Relaxed structures: NbW2MoS8

In NbW2MoS8, one W atom in 4 was replaced by Ga, Sb or Bi. All runs used one cell of 24 atoms, in which the atoms and the lattice relaxed.

Ga substituting for W in NbW2MoS8 (Imm2), 1 in 4, relaxed in r2SCAN+D3(BJ):
24
Lattice="6.5193 -0.0012 0.0001 3.2596 -0.0057 -5.6482 -1.6323 12.1336 -2.8133" pbc="T T T"
Nb 3.26 12.123 -7.493
Nb 6.514 12.126 -7.495
W 4.889 6.055 -6.626
Ga 8.147 6.064 -6.587
S 1.626 10.571 -6.549
S 4.887 10.568 -6.548
S 1.63 4.542 -4.685
S 4.888 4.564 -4.703
S 4.889 7.564 -4.705
Mo 1.627 12.13 -4.708
S 1.628 7.611 -4.648
S -0.005 10.605 -3.781
S 3.259 10.605 -3.78
S 3.261 1.55 -3.739
S 6.518 1.554 -3.74
W 3.225 6.07 -3.743
W 6.552 6.067 -3.743
Mo 6.52 -0.001 -1.899
S 0.04 4.526 -1.908
S 3.223 4.528 -1.906
S 0.024 7.595 -1.889
S 3.228 7.598 -1.891
S 1.629 1.523 -0.967
S 4.89 1.523 -0.968

Ga substituting for W in NbW2MoS8 (Imm2), 1 in 4, relaxed in rVV10:
24
Lattice="6.6163 -0.0015 -0.0002 3.3084 -0.0034 -5.7333 -1.657 12.2094 -2.8608" pbc="T T T"
Nb 3.307 12.199 -7.615
W 4.961 6.098 -6.73
Ga 8.269 6.101 -6.689
S 1.65 10.627 -6.654
S 4.96 10.626 -6.652
Nb 8.269 -0.005 -4.756
S 4.961 4.58 -4.778
S 4.961 7.626 -4.779
S 1.654 4.55 -4.743
S 1.651 7.675 -4.714
S 3.31 1.571 -3.796
S 6.614 1.574 -3.797
W 3.271 6.107 -3.801
W 6.651 6.104 -3.801
S -0.005 10.659 -3.843
S 3.307 10.66 -3.841
Mo 3.308 -0.003 -1.922
Mo 6.617 0.001 -1.924
S 0.049 4.536 -1.944
S 3.264 4.54 -1.941
S 0.034 7.662 -1.928
S 3.265 7.665 -1.93
S 1.655 1.546 -0.979
S 4.962 1.548 -0.98

Sb substituting for W in NbW2MoS8 (Imm2), 1 in 4, relaxed in r2SCAN+D3(BJ):
24
Lattice="6.5898 0.0002 0.0004 3.2945 -0.0001 -5.7095 -1.6475 12.0929 -2.8546" pbc="T T T"
Nb 3.295 12.087 -7.589
Nb 6.589 12.091 -7.59
W 4.942 6.048 -6.69
Sb 8.235 6.049 -6.665
S 1.646 10.546 -6.632
S 4.943 10.548 -6.629
S 4.943 4.548 -4.76
S 4.943 7.549 -4.759
Mo 1.648 12.091 -4.77
S 1.648 4.493 -4.646
S 1.648 7.605 -4.643
S 3.297 1.54 -3.778
S 6.587 1.542 -3.778
W 3.271 6.048 -3.794
W 6.615 6.048 -3.793
S -0.002 10.578 -3.835
S 3.296 10.579 -3.834
S 0.101 4.49 -1.963
S 3.193 4.489 -1.964
S 0.101 7.605 -1.963
S 3.193 7.607 -1.964
Mo 6.589 0.001 -1.916
S 1.647 1.511 -0.977
S 4.942 1.514 -0.977

Sb substituting for W in NbW2MoS8 (Imm2), 1 in 4, relaxed in rVV10:
24
Lattice="6.6942 0.0003 0.0002 3.3469 0.0004 -5.8004 -1.6734 12.1657 -2.9009" pbc="T T T"
Nb 3.347 12.159 -7.714
Nb 6.693 12.164 -7.715
W 5.021 6.086 -6.804
Sb 8.367 6.086 -6.771
S 1.672 10.598 -6.74
S 5.022 10.603 -6.736
S 5.021 4.565 -4.836
S 5.021 7.605 -4.835
Mo 1.674 12.164 -4.846
S 1.674 4.498 -4.703
S 1.674 7.673 -4.699
W 3.317 6.084 -3.851
W 6.725 6.084 -3.851
S -0.002 10.63 -3.897
S 3.349 10.632 -3.895
S 3.35 1.558 -3.84
S 6.691 1.561 -3.841
S 0.118 4.496 -2.003
S 3.229 4.495 -2.003
S 0.118 7.673 -2.004
S 3.229 7.674 -2.004
Mo 6.693 0.003 -1.945
S 1.674 1.532 -0.99
S 5.019 1.538 -0.991

Bi substituting for W in NbW2MoS8 (Imm2), 1 in 4, relaxed in r2SCAN+D3(BJ):
24
Lattice="6.6399 0.0003 -0.001 3.3208 -0.0002 -5.7556 -1.6594 12.0702 -2.8765" pbc="T T T"
Nb 6.641 12.068 -7.651
Nb 3.322 12.063 -7.648
W 4.98 6.037 -6.772
Bi 8.302 6.038 -6.718
S 1.66 10.528 -6.682
S 4.983 10.534 -6.679
S 4.98 4.555 -4.8
S 4.98 7.518 -4.799
Mo 1.662 12.068 -4.807
S 1.66 4.45 -4.619
S 1.66 7.626 -4.615
S -0.001 10.565 -3.867
S 3.323 10.567 -3.865
S 3.324 1.529 -3.807
S 6.637 1.532 -3.809
W 3.272 6.036 -3.813
W 6.688 6.037 -3.813
S 0.158 4.448 -2.012
S 3.163 4.45 -2.012
S 0.158 7.625 -2.014
S 3.163 7.624 -2.013
Mo 6.64 0.003 -1.932
S 1.661 1.502 -0.984
S 4.98 1.509 -0.985

Bi substituting for W in NbW2MoS8 (Imm2), 1 in 4, relaxed in rVV10:
24
Lattice="6.738 0 -0.0002 3.3691 0 -5.8396 -1.6847 12.1483 -2.9195" pbc="T T T"
Nb 3.368 12.139 -7.765
Nb 6.737 12.146 -7.767
W 5.054 6.077 -6.874
Bi 8.424 6.078 -6.815
S 1.682 10.584 -6.783
S 5.055 10.593 -6.778
S 5.054 4.573 -4.87
S 5.054 7.579 -4.868
Mo 1.685 12.147 -4.878
S 1.685 4.458 -4.677
S 1.685 7.696 -4.673
S 3.373 1.548 -3.866
S 6.733 1.551 -3.867
W 3.317 6.075 -3.865
W 6.79 6.075 -3.866
S -0.003 10.621 -3.924
S 3.371 10.624 -3.921
Mo 6.737 0.005 -1.958
S 0.168 4.457 -2.045
S 3.203 4.457 -2.045
S 0.168 7.695 -2.047
S 3.202 7.695 -2.046
S 1.686 1.524 -0.996
S 5.052 1.534 -0.998
